Relaxed structures: Zr5Si3

In Zr5Si3, one Zr atom in 20 (8-fold site) was replaced by Pd, Ba or Ir. All runs used one cell of 32 atoms, in which the atoms and the lattice relaxed.

Zr5Si3 (P63/mcm), relaxed in MS-B86bl (VASP):
{"group": "P6_3/mcm", "cell": {"a": 7.992, "c": 5.575}, "sites": [["Si", "6g", 0, 0.39, 0.75], ["Zr", "4d", "1/3", "2/3", 0], ["Zr", "6g", 0, 0.254, 0.25]]}

Pd substituting for Zr (8-fold site) in Zr5Si3 (P63/mcm), 1 in 20, relaxed in r2SCAN (VASP):
{"group": "P312", "cell": {"a": 7.966, "c": 11.101}, "sites": [["Pd", "1c", "1/3", "2/3", 0], ["Si", "6l", 0.0017, 0.3898, 0.3745], ["Si", "6l", 0.3897, 0.0015, 0.878], ["Zr", "1d", "1/3", "2/3", 0.5], ["Zr", "1e", "2/3", "1/3", 0], ["Zr", "1f", "2/3", "1/3", 0.5], ["Zr", "2h", "1/3", "2/3", 0.2463], ["Zr", "2i", "2/3", "1/3", 0.2503], ["Zr", "6l", 0.0008, 0.256, 0.1235], ["Zr", "6l", 0.2532, 0, 0.6269]]}

Pd substituting for Zr (8-fold site) in Zr5Si3 (P63/mcm), 1 in 20, relaxed in PBEsol (VASP):
{"group": "P312", "cell": {"a": 7.903, "c": 10.985}, "sites": [["Pd", "1c", "1/3", "2/3", 0], ["Si", "6l", 0.0014, 0.3908, 0.3744], ["Si", "6l", 0.3908, 0.0007, 0.8787], ["Zr", "1d", "1/3", "2/3", 0.5], ["Zr", "1e", "2/3", "1/3", 0], ["Zr", "1f", "2/3", "1/3", 0.5], ["Zr", "2h", "1/3", "2/3", 0.2468], ["Zr", "2i", "2/3", "1/3", 0.2501], ["Zr", "6l", 0.0002, 0.2524, 0.6271], ["Zr", "6l", 0.0006, 0.2543, 0.1237]]}

Pd substituting for Zr (8-fold site) in Zr5Si3 (P63/mcm), 1 in 20, relaxed in MS-B86bl (VASP):
{"group": "P312", "cell": {"a": 7.964, "c": 11.091}, "sites": [["Pd", "1c", "1/3", "2/3", 0], ["Si", "6l", 0.0016, 0.3911, 0.3746], ["Si", "6l", 0.3911, 0.001, 0.8784], ["Zr", "1d", "1/3", "2/3", 0.5], ["Zr", "1e", "2/3", "1/3", 0], ["Zr", "1f", "2/3", "1/3", 0.5], ["Zr", "2h", "1/3", "2/3", 0.2463], ["Zr", "2i", "2/3", "1/3", 0.2502], ["Zr", "6l", 0.0001, 0.2524, 0.6271], ["Zr", "6l", 0.0008, 0.2549, 0.1234]]}

Ba substituting for Zr (8-fold site) in Zr5Si3 (P63/mcm), 1 in 20, relaxed in r2SCAN (VASP):
{"group": "P312", "cell": {"a": 8.042, "c": 11.342}, "sites": [["Ba", "1c", "1/3", "2/3", 0], ["Si", "6l", 0.0015, 0.389, 0.3771], ["Si", "6l", 0.3897, 0.0126, 0.8613], ["Zr", "1d", "1/3", "2/3", 0.5], ["Zr", "1e", "2/3", "1/3", 0], ["Zr", "1f", "2/3", "1/3", 0.5], ["Zr", "2h", "1/3", "2/3", 0.2508], ["Zr", "2i", "2/3", "1/3", 0.2551], ["Zr", "6l", 0.0004, 0.2524, 0.1311], ["Zr", "6l", 0.2552, 0.0012, 0.621]]}

Ba substituting for Zr (8-fold site) in Zr5Si3 (P63/mcm), 1 in 20, relaxed in PBEsol (VASP):
{"group": "P312", "cell": {"a": 7.98, "c": 11.184}, "sites": [["Ba", "1c", "1/3", "2/3", 0], ["Si", "6l", 0.0016, 0.3905, 0.3767], ["Si", "6l", 0.3906, 0.0128, 0.8625], ["Zr", "1d", "1/3", "2/3", 0.5], ["Zr", "1e", "2/3", "1/3", 0], ["Zr", "1f", "2/3", "1/3", 0.5], ["Zr", "2h", "1/3", "2/3", 0.2498], ["Zr", "2i", "2/3", "1/3", 0.2549], ["Zr", "6l", 0.001, 0.2523, 0.1291], ["Zr", "6l", 0.2538, 0.0011, 0.622]]}

Ba substituting for Zr (8-fold site) in Zr5Si3 (P63/mcm), 1 in 20, relaxed in MS-B86bl (VASP):
{"group": "P312", "cell": {"a": 8.041, "c": 11.317}, "sites": [["Ba", "1c", "1/3", "2/3", 0], ["Si", "6l", 0.0014, 0.3905, 0.3771], ["Si", "6l", 0.3908, 0.012, 0.8618], ["Zr", "1d", "1/3", "2/3", 0.5], ["Zr", "1e", "2/3", "1/3", 0], ["Zr", "1f", "2/3", "1/3", 0.5], ["Zr", "2h", "1/3", "2/3", 0.2503], ["Zr", "2i", "2/3", "1/3", 0.2547], ["Zr", "6l", 0.0004, 0.2521, 0.1303], ["Zr", "6l", 0.2543, 0.0012, 0.6214]]}

Ir substituting for Zr (8-fold site) in Zr5Si3 (P63/mcm), 1 in 20, relaxed in r2SCAN (VASP):
{"group": "P312", "cell": {"a": 7.945, "c": 11.067}, "sites": [["Ir", "1c", "1/3", "2/3", 0], ["Si", "6l", 0.0012, 0.3894, 0.374], ["Si", "6l", 0.0036, 0.3946, 0.8837], ["Zr", "1d", "1/3", "2/3", 0.5], ["Zr", "1e", "2/3", "1/3", 0], ["Zr", "1f", "2/3", "1/3", 0.5], ["Zr", "2h", "1/3", "2/3", 0.2454], ["Zr", "2i", "2/3", "1/3", 0.2492], ["Zr", "6l", 0.0003, 0.2544, 0.6274], ["Zr", "6l", 0.2535, 0.0017, 0.1238]]}

Ir substituting for Zr (8-fold site) in Zr5Si3 (P63/mcm), 1 in 20, relaxed in PBEsol (VASP):
{"group": "P312", "cell": {"a": 7.884, "c": 10.955}, "sites": [["Ir", "1c", "1/3", "2/3", 0], ["Si", "6l", 0.001, 0.3904, 0.374], ["Si", "6l", 0.0039, 0.3957, 0.8837], ["Zr", "1d", "1/3", "2/3", 0.5], ["Zr", "1e", "2/3", "1/3", 0], ["Zr", "1f", "2/3", "1/3", 0.5], ["Zr", "2h", "1/3", "2/3", 0.246], ["Zr", "2i", "2/3", "1/3", 0.2492], ["Zr", "6l", 0.0005, 0.2534, 0.6275], ["Zr", "6l", 0.2522, 0.0016, 0.124]]}

Ir substituting for Zr (8-fold site) in Zr5Si3 (P63/mcm), 1 in 20, relaxed in MS-B86bl (VASP):
{"group": "P312", "cell": {"a": 7.943, "c": 11.056}, "sites": [["Ir", "1c", "1/3", "2/3", 0], ["Si", "6l", 0.0011, 0.3906, 0.374], ["Si", "6l", 0.004, 0.396, 0.8838], ["Zr", "1d", "1/3", "2/3", 0.5], ["Zr", "1e", "2/3", "1/3", 0], ["Zr", "1f", "2/3", "1/3", 0.5], ["Zr", "2h", "1/3", "2/3", 0.2452], ["Zr", "2i", "2/3", "1/3", 0.2492], ["Zr", "6l", 0.0004, 0.2536, 0.6275], ["Zr", "6l", 0.2527, 0.0015, 0.1236]]}
